Crystal record: Hf6SiAs2 (P3)

This crystal was built from Hf6GeAs2 (P-62m) by rearranging the Ge and As atoms into a pattern of space group P3, then replacing Ge by Si.

Method
Structure relaxed by r2SCAN in the program VASP. Also run on that structure: SOGGA (VASP). Relaxed separately: PBEsol (VASP) and the machine-learned potential MACE-MPA-0.

Computing times, on virtual CPUs of a shared Intel Xeon server
Method | k-points | One run
r2SCAN (VASP) | 5×5×4 | 2.7 min on 6 CPUs
PBEsol (VASP) | 5×5×4 | 2.5 min on 4 CPUs
SOGGA (VASP) | 5×5×4 | 4.9 min on 2 CPUs
HSE06 (VASP) | 3×3×3 | 20 min on 16 CPUs
MACE-MPA-0 | n/a | under 1 s on 1 CPU
One run is the wall time to compute the 18-atom cell from scratch, at fixed geometry with those k-points, plus any analysis of its bands, orbitals and charges, which differs between methods.

SOGGA is a GGA for solids, which keeps the gradient expansion to second order. The density of states is a broadened average over interpolated bands, and can be 20% or more from the value at the Fermi level itself.

Structure
The crystal is trigonal (P3). Its primitive cell in extended XYZ format, in Å:
18
Lattice="7.1938 0 0 -3.5969 6.23 0 0 0 7.5889" pbc="T T T"
Si 0 0 0.008
Si 0 4.153 1.898
As 0 0 3.784
As 0 4.153 5.693
As 3.597 2.077 1.896
As 3.597 2.077 5.693
Hf -0.69 6.209 0.018
Hf -0.665 6.209 3.778
Hf 2.125 3.724 0.018
Hf 2.113 3.702 3.778
Hf -1.435 2.528 0.018
Hf -1.447 2.55 3.778
Hf 1.765 6.214 1.883
Hf 5.382 0.007 5.706
Hf 0.902 1.594 1.883
Hf 0.913 1.566 5.706
Hf -2.667 4.652 1.883
Hf 4.496 4.657 5.706

Stability
At 0 K, MACE-MPA-0 finds no imaginary vibration at the zone centre.

Properties
Property | Method and value
Formation energy (eV/atom) | r2SCAN gives −0.820, PBEsol gives −0.800, MACE-MPA-0 gives −0.755
Volume per atom (Å³) | r2SCAN gives 18.90, PBEsol gives 18.55, MACE-MPA-0 gives 18.85
Bulk modulus (GPa) | MACE-MPA-0 gives 154
Density of states within 0.4 eV of E_F (states/eV per atom) | r2SCAN gives 0.40, PBEsol gives 0.46, SOGGA gives 0.46

It has no band gap in r2SCAN, and the states at the Fermi level are mainly Hf d.